Relaxed structures: CdC2Se2

In CdC2Se2, every Cd atom was replaced by Zn or Hg. Each began in the structure of CdC2Se2, and the atoms and the lattice relaxed within its symmetry.

ZnC2Se2 (Pc), held on the lattice of CdC2Se2, relaxed in PBEsol (Quantum ESPRESSO):
{"group": "Pc", "cell": {"a": 5.32, "b": 4.626, "c": 7.027, "beta": 101.97}, "sites": [["C", "2a", 0.6444, 0.1815, 0.8837], ["C", "2a", 0.7461, 0.4196, 0.7804], ["Se", "2a", 0.2923, 0.0071, 0.7524], ["Se", "2a", 0.4725, 0.3915, 0.0936], ["Zn", "2a", 0.8448, 0.2208, 0.4899]]}
